Relaxed structures: LiBaP

The amount of Se in LiBaP was varied, by putting it in place of one P atom (next to 6 Ba and 3 Li) in cells of 54, 27 and 18 atoms. In each cell the atoms and the lattice relaxed.

Se substituting for P (next to 6 Ba and 3 Li) in LiBaP (P-62m), 11.1% Se, relaxed in PBEsol:
{"group": "R3", "cell": {"a": 13.065, "c": 13.597}, "sites": [["Ba", "9b", 0.0516, 0.8574, 0.1649], ["Ba", "9b", 0.0529, 0.8606, 0.8317], ["Ba", "9b", 0.0536, 0.8571, 0.5036], ["Li", "9b", 0.147, 0.3991, 0.0001], ["Li", "9b", 0.1553, 0.4108, 0.3328], ["Li", "9b", 0.1619, 0.4156, 0.6673], ["P", "3a", 0, 0, 0.0003], ["P", "3a", 0, 0, 0.6648], ["P", "9b", 0.0006, 0.3323, 0.1661], ["P", "9b", 0.0033, 0.6692, 0.0001], ["Se", "3a", 0, 0, 0.3352]]}

Se substituting for P (next to 6 Ba and 3 Li) in LiBaP (P-62m), 16.7% Se, spin-polarized, relaxed in PBEsol:
{"group": "P-6", "cell": {"a": 7.567, "c": 9.035}, "sites": [["Ba", "6l", 0.0038, 0.5814, 0.2541], ["Li", "3j", 0.0181, 0.2339, 0], ["Li", "3k", 0.2362, 0.0047, 0.5], ["P", "1c", "1/3", "2/3", 0], ["P", "1d", "1/3", "2/3", 0.5], ["P", "1f", "2/3", "1/3", 0.5], ["P", "2g", 0, 0, 0.2465], ["Se", "1e", "2/3", "1/3", 0]]}
